Tetragonal BaLaScO4 from first principles

The starting structure is that of SrLaAlO4 (I4mm), with Al replaced by Sc and Sr replaced by Ba.

How was it computed?
We optimised the atoms and lattice with plane-wave PBEsol in Quantum ESPRESSO, keeping the symmetry. We then ran G0W0@PBE (VASP) on the result. For comparison we relaxed it with the machine-learned potential SevenNet-0+D3(BJ).

Computing times, on virtual CPUs of a shared server
Method | k-points | One run
PBEsol (Quantum ESPRESSO) | 7×7×7 | 3.1 min on 4 CPUs
HSE06 (VASP) | 4×4×4 | not given
G0W0@PBE (VASP) | 3×3×3 | not given
SevenNet-0+D3(BJ) | n/a | under 1 s on 1 CPU
One run is the wall time to compute the 7-atom cell from scratch, at fixed geometry with those k-points, plus any analysis of its bands, orbitals and charges, which differs between methods.

A machine-learned potential finds that this structure, once disturbed, distorts and gains at least 30 meV per atom. The G0W0@PBE k-mesh misses a band edge, which was reached by a step of 0.29 eV along the PBEsol bands.

What does the calculation predict?
Property | Method and value
Band gap (eV) | PBEsol gives 2.90, G0W0@PBE gives 4.70
Formation energy (eV/atom) | PBEsol gives −3.302, SevenNet-0+D3(BJ) gives −3.361
Volume per atom (Å³) | PBEsol gives 15.00, SevenNet-0+D3(BJ) gives 15.35
Harmonic-mean electron mass (m_e) | PBEsol gives 0.598

In PBEsol the gap is indirect; the valence edge is mainly O p; the conduction edge is mainly La d, Ba d and La f.

What is known of its stability?
At 0 K, SevenNet-0+D3(BJ) finds it unstable, with imaginary vibration at the zone centre (down to 97i cm⁻¹).

Where are the atoms?
{"space_group": "I4mm (No. 107)", "abc_angstrom": [4.049, 4.049, 12.808], "angles": [90, 90, 90], "sites": [["O", "2a", 0, 0, 0.1628], ["O", "2a", 0, 0, 0.8226], ["O", "4b", 0, 0.5, 0.0122], ["Sc", "2a", 0, 0, 0.9983], ["Ba", "2a", 0, 0, 0.3535], ["La", "2a", 0, 0, 0.6384]]}